Computed properties of V4I5Br3 (Cm)

V4I5Br3 was derived from VI2 (P-3m1) by replacing 37.5% of the I by Br in an ordered pattern.

How was it computed?
The geometry is from r2SCAN+D3(BJ) (our DFT code, 500 eV cutoff) under symmetry constraints. Single-point runs followed with G0W0@r2SCAN (VASP).

Computing times, on virtual CPUs of a shared AMD EPYC server
Method | k-points | One run
r2SCAN+D3(BJ) (our DFT code) | 4×4×4 | 3.9 min on 2 CPUs
HSE06+D3(BJ) (VASP) | 2×2×2 | not given
DD-r2SCANH (our DFT code) | 2×2×2 | 96 s on 2 CPUs
G0W0@r2SCAN (VASP) | 2×2×2 | not given
evGW0@r2SCAN (VASP) | 2×2×2 | not given
PBEsol+DMFT (w2dynamics) | 6×6×6 | not given
One run is the wall time to compute the 12-atom cell from scratch, at fixed geometry with those k-points, plus any analysis of its bands, orbitals and charges, which differs between methods. One run of DD-r2SCANH (our DFT code) leaves out the run for its permittivity. DMFT's k-points and times are for primitive cells, which can have fewer atoms, and one run covers its bands and all the iterations of its loop.

The G0W0@r2SCAN gap is rough, as its basis and k-mesh aren't fully converged. Spin-orbit coupling is left out of the properties listed below, though the crystal holds I. The formation energy's elemental references include the Br2 molecule and the I2 molecule. Bulk V4I5Br3 was computed with parallel spins. At its relaxed geometry under rVV10, the lower of two antiparallel starts ends about 20 meV per magnetic atom lower, so the moment, gap and stability given are not the ground state's.

Where are the atoms?
The crystal is monoclinic (Cm). Its primitive cell in fractional coordinates:
a, b, c = 6.597, 7.943, 7.968 Å; α, β, γ = 120.11°, 90°, 91.55°
V 0.0045 0.003 0.0052
V 0.0045 0.003 0.4977
V 0.9996 0.4996 0.9998
V 0.0035 0.4949 0.4974
Br 0.2184 0.1741 0.337
Br 0.21 0.1743 0.8371
Br 0.7946 0.8283 0.1641
I 0.2518 0.6724 0.3351
I 0.2518 0.6724 0.8373
I 0.7495 0.3257 0.1638
I 0.7495 0.3257 0.6619
I 0.7624 0.8268 0.6634

What is known of its stability?
At 0 K, r2SCAN+D3(BJ) finds no imaginary vibration at the zone centre. Its r2SCAN+D3(BJ) energy of mixing from VI2 and VBr2 in the P-3m1 structure is +13 meV/atom.

What does the calculation predict?
Band gap (eV): r2SCAN+D3(BJ) gives 1.96, G0W0@r2SCAN gives 3.27
Formation energy (eV/atom): r2SCAN+D3(BJ) gives −1.198
Spin moment per atom (μB): r2SCAN+D3(BJ) gives 1.00
Volume per atom (Å³): r2SCAN+D3(BJ) gives 30.08

In r2SCAN+D3(BJ) the valence edge is mainly V d; the conduction edge is mainly V d. The self-consistent evGW0@r2SCAN in the program VASP gives a band gap of 3.70 eV. Local-orbital LDA in the program SIESTA disagrees on the band gap, giving 0.64 eV. PBEsol+SOC in the program VASP disagrees on the band gap, giving 0.82 eV. Dynamical mean-field theory (PBEsol+DMFT in w2dynamics; U = 5.8 eV and J = 0.64 eV on V d; a static U of 3 eV on Br p and 3 eV on I p) describes the paramagnet at 600 K. Such results depend on U and J, and a gap is typically 0.6 eV off. The paramagnet is an insulator, whose states are 87% V d just below the gap and 84% just above. It has a gap of about 2.4 eV and unscreened d moments of up to 3.0 μB.